Trigonal GaB5P6 from first principles

GaB5P6 was built from GaP (P63mc) by replacing 83.3% of the Ga by Al in an ordered pattern, then replacing Al by B.

Method
The geometry is from PBE (our DFT code, 420 eV cutoff) under symmetry constraints. Single-point runs followed with the hybrid HSE06@PBE (GPAW). Values from the machine-learned potential PET-OMat-S and PBEsol (VASP) follow a separate relaxation.

Computing times, on virtual CPUs of a shared Intel Xeon (Granite Rapids) server
Method | k-points | One run
PBE (our DFT code) | 4×5×5 | 36 s on 1 CPU
HSE06@PBE (GPAW) | 2×3×3 | not given
PET-OMat-S | n/a | under 1 s on 1 CPU
One run is the wall time to compute the 12-atom cell from scratch, at fixed geometry with those k-points, plus any analysis of its bands, orbitals and charges, which differs between methods.

The formation energy's elemental references include orthorhombic P.

Structure
{"space_group": "P31m (No. 157)", "abc_angstrom": [5.736, 5.736, 5.484], "angles": [90, 90, 120], "sites": [["P", "3c", 0, 0.3754, 0.8643], ["P", "1a", 0, 0, 0.4178], ["P", "2b", 0.3333, 0.6667, 0.3671], ["B", "3c", 0, 0.3436, 0.5004], ["Ga", "1a", 0, 0, 0.0018], ["B", "2b", 0.3333, 0.6667, 0.998]]}

Ga has 4 P at 2.28 Å; B has 4 P at 1.95 to 2.02 Å.

Properties
Band gap (eV): PBE gives 0.99, HSE06@PBE gives 1.70, PBEsol gives 0.84
Formation energy (eV/atom): PBE gives −0.315, PET-OMat-S gives −0.307, PBEsol gives −0.325
Volume per atom (Å³): PBE gives 13.02, PET-OMat-S gives 13.03, PBEsol gives 12.74
Bulk modulus (GPa): PBE gives 142, PET-OMat-S gives 135
Harmonic-mean electron mass (m_e): PBE gives 0.309, PBEsol gives 0.299
Harmonic-mean hole mass (m_e): PBE gives 0.34, PBEsol gives 0.34

In PBE the gap is indirect; the valence edge is mainly P p and B p.

Stability
At 0 K, PBE finds no imaginary vibration at the zone centre.